Computed properties of Hf2WMoN4 (C2/m)

The starting structure is that of MoN (P6_3/mmc), with 1/2 of the Mo replaced by Hf and 1/4 of the Mo replaced by W in one ordered arrangement.

How was it computed?
r2SCAN: meta-GGA DFT (VASP), gave the structure
PET-OMat-S: machine-learned potential, relaxed for itself

Computing times, on virtual CPUs of a shared server
Method | k-points | One run
r2SCAN (VASP) | 13×8×13 | not given
r2SCAN (GPAW) | 13×8×13 | 41 min on 8 CPUs
PET-OMat-S | n/a | under 1 s on 1 CPU
One run is the wall time to compute the 8-atom cell from scratch, at fixed geometry with those k-points, plus any analysis of its bands, orbitals and charges, which differs between methods.

A machine-learned potential finds that this structure, once disturbed, distorts and gains at least 12 meV per atom. The density of states is a broadened average over interpolated bands, and can be 20% or more from the value at the Fermi level itself.

What does the calculation predict?
Property | Method and value
Formation energy (eV/atom) | r2SCAN gives −0.959, PET-OMat-S gives −0.850
Volume per atom (Å³) | r2SCAN gives 10.87, PET-OMat-S gives 11.00
Bulk modulus (GPa) | PET-OMat-S gives 291
Density of states at E_F (states/eV per atom) | r2SCAN gives 0.24

It has no band gap in r2SCAN, and the states at the Fermi level are mainly Mo d, W d and Hf d.

What is known of its stability?
At 0 K, PET-OMat-S finds it unstable, with imaginary vibration at the zone centre (down to 155i cm⁻¹).

Where are the atoms?
{"space_group": "C2/m (No. 12)", "abc_angstrom": [12.669, 2.942, 5.098], "angles": [90, 113.69, 90], "sites": [["N", "4i", 0.6223, 0, 0.2854], ["N", "4i", 0.123, 0, 0.7933], ["Mo", "2d", 0, 0.5, 0.5], ["Hf", "4i", 0.2512, 0, 0.2507], ["W", "2a", 0, 0, 0]]}